Relaxed structures: Hf2Ti2O

A uniaxial stress strained Hf2Ti2O along [110]. Positive strain is tensile. The atoms and the rest of the lattice relaxed, so that the only stress is the imposed one.

Hf2Ti2O (P4/mmm), relaxed in PBEsol+U (VASP):
{"group": "P4/mmm", "cell": {"a": 4.286, "c": 4.418}, "sites": [["Hf", "1a", 0, 0, 0], ["Hf", "1c", 0.5, 0.5, 0], ["O", "1b", 0, 0, 0.5], ["Ti", "2e", 0, 0.5, 0.5]]}

Hf2Ti2O (P4/mmm), relaxed in rSCAN (VASP):
{"group": "P4/mmm", "cell": {"a": 4.262, "c": 4.41}, "sites": [["Hf", "1a", 0, 0, 0], ["Hf", "1c", 0.5, 0.5, 0], ["O", "1b", 0, 0, 0.5], ["Ti", "2e", 0, 0.5, 0.5]]}

Hf2Ti2O (P4/mmm), relaxed in HSEsol (our DFT code):
{"group": "P4/mmm", "cell": {"a": 4.216, "c": 4.408}, "sites": [["Hf", "1a", 0, 0, 0], ["Hf", "1c", 0.5, 0.5, 0], ["O", "1b", 0, 0, 0.5], ["Ti", "2e", 0, 0.5, 0.5]]}

Hf2Ti2O (P4/mmm), relaxed in rev-vdW-DF2 (CP2K):
{"group": "P4/mmm", "cell": {"a": 4.255, "c": 4.414}, "sites": [["Hf", "1a", 0, 0, 0], ["Hf", "1c", 0.5, 0.5, 0], ["O", "1b", 0, 0, 0.5], ["Ti", "2e", 0, 0.5, 0.5]]}

Hf2Ti2O (P4/mmm), -1% uniaxial strain along [110], relaxed in r2SCAN (our DFT code):
{"group": "Cmmm", "cell": {"a": 5.959, "b": 6.023, "c": 4.457}, "sites": [["Hf", "2a", 0, 0, 0], ["Hf", "2b", 0, 0.5, 0], ["O", "2d", 0, 0, 0.5], ["Ti", "4f", 0.25, 0.25, 0.5]]}

Hf2Ti2O (P4/mmm), -1% uniaxial strain along [110], relaxed in PBEsol (our DFT code):
{"group": "Cmmm", "cell": {"a": 5.892, "b": 5.956, "c": 4.43}, "sites": [["Hf", "2a", 0, 0, 0], ["Hf", "2b", 0, 0.5, 0], ["O", "2d", 0, 0, 0.5], ["Ti", "4f", 0.25, 0.25, 0.5]]}

Hf2Ti2O (P4/mmm), -1% uniaxial strain along [110], relaxed in PBEsol+U (VASP):
{"group": "Cmmm", "cell": {"a": 6.0, "b": 6.068, "c": 4.434}, "sites": [["Hf", "2a", 0, 0, 0], ["Hf", "2b", 0, 0.5, 0], ["O", "2d", 0, 0, 0.5], ["Ti", "4f", 0.25, 0.25, 0.5]]}

Hf2Ti2O (P4/mmm), -1% uniaxial strain along [110], relaxed in rSCAN (VASP):
{"group": "Cmmm", "cell": {"a": 5.967, "b": 6.031, "c": 4.427}, "sites": [["Hf", "2a", 0, 0, 0], ["Hf", "2b", 0, 0.5, 0], ["O", "2d", 0, 0, 0.5], ["Ti", "4f", 0.25, 0.25, 0.5]]}

Hf2Ti2O (P4/mmm), -1% uniaxial strain along [110], relaxed in HSE06 (our DFT code):
{"group": "Cmmm", "cell": {"a": 5.966, "b": 6.029, "c": 4.454}, "sites": [["Hf", "2a", 0, 0, 0], ["Hf", "2b", 0, 0.5, 0], ["O", "2d", 0, 0, 0.5], ["Ti", "4f", 0.25, 0.25, 0.5]]}

Hf2Ti2O (P4/mmm), +1% uniaxial strain along [110], relaxed in r2SCAN (our DFT code):
{"group": "Cmmm", "cell": {"a": 6.017, "b": 6.08, "c": 4.423}, "sites": [["Hf", "2a", 0, 0, 0], ["Hf", "2b", 0, 0.5, 0], ["O", "2d", 0, 0, 0.5], ["Ti", "4f", 0.25, 0.25, 0.5]]}

Hf2Ti2O (P4/mmm), +1% uniaxial strain along [110], relaxed in PBEsol (our DFT code):
{"group": "Cmmm", "cell": {"a": 5.947, "b": 6.011, "c": 4.397}, "sites": [["Hf", "2a", 0, 0, 0], ["Hf", "2b", 0, 0.5, 0], ["O", "2d", 0, 0, 0.5], ["Ti", "4f", 0.25, 0.25, 0.5]]}

Hf2Ti2O (P4/mmm), +1% uniaxial strain along [110], relaxed in PBEsol+U (VASP):
{"group": "Cmmm", "cell": {"a": 6.055, "b": 6.121, "c": 4.403}, "sites": [["Hf", "2a", 0, 0, 0], ["Hf", "2b", 0, 0.5, 0], ["O", "2d", 0, 0, 0.5], ["Ti", "4f", 0.25, 0.25, 0.5]]}

Hf2Ti2O (P4/mmm), +1% uniaxial strain along [110], relaxed in rSCAN (VASP):
{"group": "Cmmm", "cell": {"a": 6.023, "b": 6.088, "c": 4.395}, "sites": [["Hf", "2a", 0, 0, 0], ["Hf", "2b", 0, 0.5, 0], ["O", "2d", 0, 0, 0.5], ["Ti", "4f", 0.25, 0.25, 0.5]]}

Hf2Ti2O (P4/mmm), +1% uniaxial strain along [110], relaxed in HSE06 (our DFT code):
{"group": "Cmmm", "cell": {"a": 6.023, "b": 6.086, "c": 4.423}, "sites": [["Hf", "2a", 0, 0, 0], ["Hf", "2b", 0, 0.5, 0], ["O", "2d", 0, 0, 0.5], ["Ti", "4f", 0.25, 0.25, 0.5]]}

Hf2Ti2O (P4/mmm), +2% uniaxial strain along [110], relaxed in r2SCAN (our DFT code):
{"group": "Cmmm", "cell": {"a": 6.015, "b": 6.14, "c": 4.407}, "sites": [["Hf", "2a", 0, 0, 0], ["Hf", "2b", 0, 0.5, 0], ["O", "2d", 0, 0, 0.5], ["Ti", "4f", 0.25, 0.25, 0.5]]}

Hf2Ti2O (P4/mmm), +2% uniaxial strain along [110], relaxed in PBEsol (our DFT code):
{"group": "Cmmm", "cell": {"a": 5.943, "b": 6.07, "c": 4.381}, "sites": [["Hf", "2a", 0, 0, 0], ["Hf", "2b", 0, 0.5, 0], ["O", "2d", 0, 0, 0.5], ["Ti", "4f", 0.25, 0.25, 0.5]]}

Hf2Ti2O (P4/mmm), +2% uniaxial strain along [110], relaxed in PBEsol+U (VASP):
{"group": "Cmmm", "cell": {"a": 6.049, "b": 6.182, "c": 4.388}, "sites": [["Hf", "2a", 0, 0, 0], ["Hf", "2b", 0, 0.5, 0], ["O", "2d", 0, 0, 0.5], ["Ti", "4f", 0.25, 0.25, 0.5]]}

Hf2Ti2O (P4/mmm), +2% uniaxial strain along [110], relaxed in rSCAN (VASP):
{"group": "Cmmm", "cell": {"a": 6.02, "b": 6.148, "c": 4.38}, "sites": [["Hf", "2a", 0, 0, 0], ["Hf", "2b", 0, 0.5, 0], ["O", "2d", 0, 0, 0.5], ["Ti", "4f", 0.25, 0.25, 0.5]]}

Hf2Ti2O (P4/mmm), +2% uniaxial strain along [110], relaxed in HSE06 (our DFT code):
{"group": "Cmmm", "cell": {"a": 6.023, "b": 6.147, "c": 4.407}, "sites": [["Hf", "2a", 0, 0, 0], ["Hf", "2b", 0, 0.5, 0], ["O", "2d", 0, 0, 0.5], ["Ti", "4f", 0.25, 0.25, 0.5]]}

Hf2Ti2O (P4/mmm), +2% uniaxial strain along [110], relaxed in HSEsol (our DFT code):
{"group": "Cmmm", "cell": {"a": 5.96, "b": 6.081, "c": 4.377}, "sites": [["Hf", "2a", 0, 0, 0], ["Hf", "2b", 0, 0.5, 0], ["O", "2d", 0, 0, 0.5], ["Ti", "4f", 0.25, 0.25, 0.5]]}

Hf2Ti2O (P4/mmm), +2% uniaxial strain along [110], relaxed in rev-vdW-DF2 (CP2K):
{"group": "Cmmm", "cell": {"a": 6.009, "b": 6.137, "c": 4.38}, "sites": [["Hf", "2a", 0, 0, 0], ["Hf", "2b", 0, 0.5, 0], ["O", "2d", 0, 0, 0.5], ["Ti", "4f", 0.25, 0.25, 0.5]]}

Hf2Ti2O (P4/mmm), +2% uniaxial strain along [110], other dimensions held, relaxed in r2SCAN (our DFT code):
{"group": "Cmmm", "cell": {"a": 6.02, "b": 6.14, "c": 4.44}, "sites": [["Hf", "2a", 0, 0, 0], ["Hf", "2b", 0, 0.5, 0], ["O", "2d", 0, 0, 0.5], ["Ti", "4f", 0.25, 0.25, 0.5]]}

Hf2Ti2O (P4/mmm), +2% uniaxial strain along [110], other dimensions held, relaxed in PBEsol (our DFT code):
{"group": "Cmmm", "cell": {"a": 5.951, "b": 6.07, "c": 4.413}, "sites": [["Hf", "2a", 0, 0, 0], ["Hf", "2b", 0, 0.5, 0], ["O", "2d", 0, 0, 0.5], ["Ti", "4f", 0.25, 0.25, 0.5]]}

Hf2Ti2O (P4/mmm), +2% uniaxial strain along [110], other dimensions held, relaxed in PBEsol+U (VASP):
{"group": "Cmmm", "cell": {"a": 6.061, "b": 6.182, "c": 4.418}, "sites": [["Hf", "2a", 0, 0, 0], ["Hf", "2b", 0, 0.5, 0], ["O", "2d", 0, 0, 0.5], ["Ti", "4f", 0.25, 0.25, 0.5]]}

Hf2Ti2O (P4/mmm), +2% uniaxial strain along [110], other dimensions held, relaxed in rSCAN (VASP):
{"group": "Cmmm", "cell": {"a": 6.027, "b": 6.148, "c": 4.41}, "sites": [["Hf", "2a", 0, 0, 0], ["Hf", "2b", 0, 0.5, 0], ["O", "2d", 0, 0, 0.5], ["Ti", "4f", 0.25, 0.25, 0.5]]}

Hf2Ti2O (P4/mmm), +2% uniaxial strain along [110], other dimensions held, relaxed in HSE06 (our DFT code):
{"group": "Cmmm", "cell": {"a": 6.026, "b": 6.147, "c": 4.439}, "sites": [["Hf", "2a", 0, 0, 0], ["Hf", "2b", 0, 0.5, 0], ["O", "2d", 0, 0, 0.5], ["Ti", "4f", 0.25, 0.25, 0.5]]}
